Relaxed structures: Nb

A uniaxial stress strained pure Nb along [001]. Positive strain is tensile. The atoms and the rest of the lattice relaxed, so that the only stress is the imposed one.

Nb (Im-3m), relaxed in BEEF-vdW (VASP):
{"group": "Im-3m", "cell": {"a": 3.314}, "sites": [["Nb", "2a", 0, 0, 0]]}

Nb (Im-3m), relaxed in PBEsol+SOC (VASP):
{"group": "Im-3m", "cell": {"a": 3.287}, "sites": [["Nb", "2a", 0, 0, 0]]}

Nb (Im-3m), relaxed in LAK (VASP):
{"group": "Im-3m", "cell": {"a": 3.36}, "sites": [["Nb", "2a", 0, 0, 0]]}

Nb (Im-3m), relaxed in rev-vdW-DF2 (CP2K):
{"group": "Im-3m", "cell": {"a": 3.294}, "sites": [["Nb", "2a", 0, 0, 0]]}

Nb (Im-3m), -1% uniaxial strain along [001], relaxed in r2SCAN (our DFT code):
{"group": "I4/mmm", "cell": {"a": 3.317, "c": 3.272}, "sites": [["Nb", "2a", 0, 0, 0]]}

Nb (Im-3m), -1% uniaxial strain along [001], relaxed in PBEsol (our DFT code):
{"group": "I4/mmm", "cell": {"a": 3.286, "c": 3.241}, "sites": [["Nb", "2a", 0, 0, 0]]}

Nb (Im-3m), -1% uniaxial strain along [001], relaxed in BEEF-vdW (VASP):
{"group": "I4/mmm", "cell": {"a": 3.327, "c": 3.281}, "sites": [["Nb", "2a", 0, 0, 0]]}

Nb (Im-3m), -1% uniaxial strain along [001], relaxed in PBEsol+SOC (VASP):
{"group": "I4/mmm", "cell": {"a": 3.299, "c": 3.254}, "sites": [["Nb", "2a", 0, 0, 0]]}

Nb (Im-3m), -1% uniaxial strain along [001], relaxed in LAK (VASP):
{"group": "I4/mmm", "cell": {"a": 3.372, "c": 3.327}, "sites": [["Nb", "2a", 0, 0, 0]]}

Nb (Im-3m), -1% uniaxial strain along [001], relaxed in rev-vdW-DF2 (CP2K):
{"group": "I4/mmm", "cell": {"a": 3.306, "c": 3.261}, "sites": [["Nb", "2a", 0, 0, 0]]}

Nb (Im-3m), -2% uniaxial strain along [001], relaxed in r2SCAN (our DFT code):
{"group": "I4/mmm", "cell": {"a": 3.329, "c": 3.239}, "sites": [["Nb", "2a", 0, 0, 0]]}

Nb (Im-3m), -2% uniaxial strain along [001], relaxed in PBEsol (our DFT code):
{"group": "I4/mmm", "cell": {"a": 3.298, "c": 3.209}, "sites": [["Nb", "2a", 0, 0, 0]]}

Nb (Im-3m), -2% uniaxial strain along [001], relaxed in BEEF-vdW (VASP):
{"group": "I4/mmm", "cell": {"a": 3.339, "c": 3.248}, "sites": [["Nb", "2a", 0, 0, 0]]}

Nb (Im-3m), -2% uniaxial strain along [001], relaxed in PBEsol+SOC (VASP):
{"group": "I4/mmm", "cell": {"a": 3.312, "c": 3.222}, "sites": [["Nb", "2a", 0, 0, 0]]}

Nb (Im-3m), -2% uniaxial strain along [001], relaxed in LAK (VASP):
{"group": "I4/mmm", "cell": {"a": 3.385, "c": 3.293}, "sites": [["Nb", "2a", 0, 0, 0]]}

Nb (Im-3m), -2% uniaxial strain along [001], relaxed in rev-vdW-DF2 (CP2K):
{"group": "I4/mmm", "cell": {"a": 3.318, "c": 3.228}, "sites": [["Nb", "2a", 0, 0, 0]]}

Nb (Im-3m), -3% uniaxial strain along [001], relaxed in r2SCAN (our DFT code):
{"group": "I4/mmm", "cell": {"a": 3.344, "c": 3.205}, "sites": [["Nb", "2a", 0, 0, 0]]}

Nb (Im-3m), -3% uniaxial strain along [001], relaxed in PBEsol (our DFT code):
{"group": "I4/mmm", "cell": {"a": 3.311, "c": 3.176}, "sites": [["Nb", "2a", 0, 0, 0]]}

Nb (Im-3m), -3% uniaxial strain along [001], relaxed in BEEF-vdW (VASP):
{"group": "I4/mmm", "cell": {"a": 3.353, "c": 3.215}, "sites": [["Nb", "2a", 0, 0, 0]]}

Nb (Im-3m), -3% uniaxial strain along [001], relaxed in PBEsol+SOC (VASP):
{"group": "I4/mmm", "cell": {"a": 3.325, "c": 3.189}, "sites": [["Nb", "2a", 0, 0, 0]]}

Nb (Im-3m), -3% uniaxial strain along [001], relaxed in LAK (VASP):
{"group": "I4/mmm", "cell": {"a": 3.398, "c": 3.26}, "sites": [["Nb", "2a", 0, 0, 0]]}

Nb (Im-3m), -3% uniaxial strain along [001], relaxed in rev-vdW-DF2 (CP2K):
{"group": "I4/mmm", "cell": {"a": 3.332, "c": 3.195}, "sites": [["Nb", "2a", 0, 0, 0]]}

Nb (Im-3m), -3% uniaxial strain along [001], other dimensions held, relaxed in r2SCAN (our DFT code):
{"group": "I4/mmm", "cell": {"a": 3.305, "c": 3.205}, "sites": [["Nb", "2a", 0, 0, 0]]}

Nb (Im-3m), -3% uniaxial strain along [001], other dimensions held, relaxed in PBEsol (our DFT code):
{"group": "I4/mmm", "cell": {"a": 3.274, "c": 3.176}, "sites": [["Nb", "2a", 0, 0, 0]]}

Nb (Im-3m), -3% uniaxial strain along [001], other dimensions held, relaxed in BEEF-vdW (VASP):
{"group": "I4/mmm", "cell": {"a": 3.314, "c": 3.215}, "sites": [["Nb", "2a", 0, 0, 0]]}

Nb (Im-3m), -3% uniaxial strain along [001], other dimensions held, relaxed in PBEsol+SOC (VASP):
{"group": "I4/mmm", "cell": {"a": 3.287, "c": 3.189}, "sites": [["Nb", "2a", 0, 0, 0]]}

Nb (Im-3m), -3% uniaxial strain along [001], other dimensions held, relaxed in LAK (VASP):
{"group": "I4/mmm", "cell": {"a": 3.36, "c": 3.26}, "sites": [["Nb", "2a", 0, 0, 0]]}

Nb (Im-3m), -3% uniaxial strain along [001], other dimensions held, relaxed in rev-vdW-DF2 (CP2K):
{"group": "I4/mmm", "cell": {"a": 3.294, "c": 3.195}, "sites": [["Nb", "2a", 0, 0, 0]]}
